Orthorhombic MnFe2B2O6 from first principles

The starting structure is that of Mn3B2O6 (Pnnm), with the Mn on one of its sites replaced by Fe.

Method
VASP relaxed the atoms and the lattice in PBE+U, with PBE PAW potentials (B, O, Mn_pv, Fe_pv), a 520 eV cutoff, Gaussian smearing of 0.05 eV, U = 3.9 eV on Mn d, U = 5.3 eV on Fe d and 5×4×3 k-points along the computed cell's own vectors. r2SCAN was run once at that geometry, with no U, from the same starting spins. The spins are collinear and spin–orbit coupling is left out, so no moment has an orbital part. An atom's moment is the part within a sphere round it, so the atoms' moments needn't add up to the cell's. In a test, such moments on V to Ni lay typically 0.2 to 0.4 μB from measured ordered moments. In a test, a search of spin orders like the one below ended with antiparallel spins for three in four known antiferromagnets, and with parallel ones for seven in eight ferromagnets.

Computing times, on virtual CPUs of a shared server
Method | k-points | Work | Runs | Total CPU time
PBE+U (VASP) | 5×4×3 | 1 cell of 22 atoms, relaxed | 6 | 6.7 h
r2SCAN (VASP) | 5×4×3 | 1 cell of 22 atoms, fixed geometry | 1 | 83 min
A total includes any relaxation, mostly from another method's geometry, and further runs for band edges, spin states, other properties or references, whose cells and meshes can differ.

The PBE+U formation energy is against the pure elements, each relaxed by the same method but with no U on Mn or Fe. It includes the fitted corrections of Wang et al. (2021) that the Materials Project uses: −0.687 eV for each O, −1.668 eV for each Mn and −2.256 eV for each Fe. In a test on known compounds, such values lay typically 0.05 eV per atom from measured enthalpies, and over 0.18 in one case of ten. It doesn't show whether the crystal is stable against other compounds.

Structure
The crystal is orthorhombic (Pnnm). Its 22-atom cell in fractional coordinates:
a, b, c = 4.651, 5.701, 8.631 Å; α, β, γ = 90°, 90°, 90°
B 0.0405 0.7382 0
B 0.4595 0.2382 0.5
B 0.9595 0.2618 0
B 0.5405 0.7618 0.5
O 0.2527 0.821 0.5
O 0.7527 0.679 0
O 0.2473 0.321 0
O 0.7473 0.179 0.5
O 0.308 0.2839 0.6377
O 0.808 0.2161 0.8623
O 0.308 0.2839 0.3623
O 0.692 0.7161 0.3623
O 0.808 0.2161 0.1377
O 0.192 0.7839 0.1377
O 0.692 0.7161 0.6377
O 0.192 0.7839 0.8623
Mn 0 0.5 0.5
Mn 0.5 0 0
Fe 0.5 0.5 0.1885
Fe 0 0 0.6885
Fe 0 0 0.3115
Fe 0.5 0.5 0.8115

Spin moments in μB, in the same order of atoms:
PBE+U: −0.01 0.01 −0.01 0.01 0.05 −0.05 −0.05 0.05 0.02 −0.02 0.02 0.02 −0.02 −0.02 0.02 −0.02 4.62 −4.62 −3.75 3.75 3.75 −3.75
r2SCAN: −0.01 0.01 −0.01 0.01 0.08 −0.08 −0.08 0.08 0.03 −0.03 0.03 0.03 −0.03 −0.03 0.03 −0.03 4.53 −4.53 −3.64 3.64 3.64 −3.64

Results
Property | Method and value
Net spin moment of the 22-atom cell | PBE+U gives 0.00 μB, r2SCAN gives 0.00 μB
Formation energy | PBE+U gives −2.236 eV/atom
Volume | PBE+U gives 10.40 Å³ per atom

In PBE+U the state given has antiparallel spins that cancel, and a gap at the computed k-points. Its spins started with sizes of 5 μB on Mn and 5 μB on Fe. The crystal was first relaxed from a start with parallel spins, and two other patterns of signs were then tried at that geometry. The lower lay 14 meV per atom of Fe or Mn below the first state, so it was relaxed in its turn and is the one given. The first had parallel spins, with a net moment of 26.00 μB for this cell. An order that wasn't tried may lie lower. The relaxation kept the symmetry of the atoms and their starting spins. Any distortions of under 0.02 Å were then averaged out.